Relaxed structures: MgSnP2

One point defect at a time was put into MgSnP2: Mg vacancy; Sn vacancy. The perfect cell has 32 atoms. Its lattice was held, and the atoms relaxed.

A neutral Mg vacancy in MgSnP2 (I-42d), 32-atom cell, spin-polarized, relaxed in r2SCAN (VASP):
{"group": "I-4", "cell": {"a": 8.334, "c": 22.985}, "sites": [["Mg", "2b", 0, 0, 0.5], ["Mg", "2c", 0, 0.5, 0.25], ["Mg", "2d", 0, 0.5, 0.75], ["Mg", "8g", 0.2452, 0.2482, 0.1236], ["P", "8g", 0.0001, 0.2504, 0.6861], ["P", "8g", 0.0012, 0.2462, 0.9415], ["P", "8g", 0.003, 0.2514, 0.4369], ["P", "8g", 0.0037, 0.753, 0.1878], ["Sn", "4e", 0, 0, 0.2514], ["Sn", "4f", 0, 0.5, 0.0011], ["Sn", "8g", 0.2452, 0.2499, 0.8764]]}

A neutral Mg vacancy in MgSnP2 (I-42d), 32-atom cell, spin-polarized, relaxed in PBE (VASP) (doubtful):
{"group": "I-4", "cell": {"a": 8.394, "c": 23.198}, "sites": [["Mg", "2b", 0, 0, 0.5], ["Mg", "2c", 0, 0.5, 0.25], ["Mg", "2d", 0, 0.5, 0.75], ["Mg", "8g", 0.245, 0.2463, 0.1229], ["P", "8g", 0.0006, 0.2513, 0.6857], ["P", "8g", 0.0014, 0.2411, 0.9432], ["P", "8g", 0.0023, 0.2512, 0.437], ["P", "8g", 0.0027, 0.7524, 0.1877], ["Sn", "4e", 0, 0, 0.2516], ["Sn", "4f", 0, 0.5, 0.0004], ["Sn", "8g", 0.2439, 0.2493, 0.8769]]}

A neutral Sn vacancy in MgSnP2 (I-42d), 32-atom cell, spin-polarized, relaxed in r2SCAN (VASP):
{"group": "I-4", "cell": {"a": 8.334, "c": 22.985}, "sites": [["Mg", "4e", 0, 0, 0.2493], ["Mg", "4f", 0, 0.5, 0.5014], ["Mg", "8g", 0.2417, 0.7514, 0.6239], ["P", "8g", 0.0014, 0.7545, 0.4387], ["P", "8g", 0.0029, 0.753, 0.9368], ["P", "8g", 0.0037, 0.747, 0.1868], ["P", "8g", 0.0071, 0.2512, 0.6879], ["Sn", "2a", 0, 0, 0], ["Sn", "2c", 0, 0.5, 0.25], ["Sn", "2d", 0, 0.5, 0.75], ["Sn", "8g", 0.245, 0.7461, 0.3762]]}

A neutral Sn vacancy in MgSnP2 (I-42d), 32-atom cell, spin-polarized, relaxed in PBE (VASP):
{"group": "I-4", "cell": {"a": 8.394, "c": 23.198}, "sites": [["Mg", "4e", 0, 0, 0.2498], ["Mg", "4f", 0, 0.5, 0.5013], ["Mg", "8g", 0.2423, 0.7516, 0.6239], ["P", "8g", 0.0009, 0.753, 0.4385], ["P", "8g", 0.0023, 0.7523, 0.9368], ["P", "8g", 0.0044, 0.7481, 0.1871], ["P", "8g", 0.0064, 0.2508, 0.6877], ["Sn", "2a", 0, 0, 0], ["Sn", "2c", 0, 0.5, 0.25], ["Sn", "2d", 0, 0.5, 0.75], ["Sn", "8g", 0.2449, 0.7455, 0.3762]]}
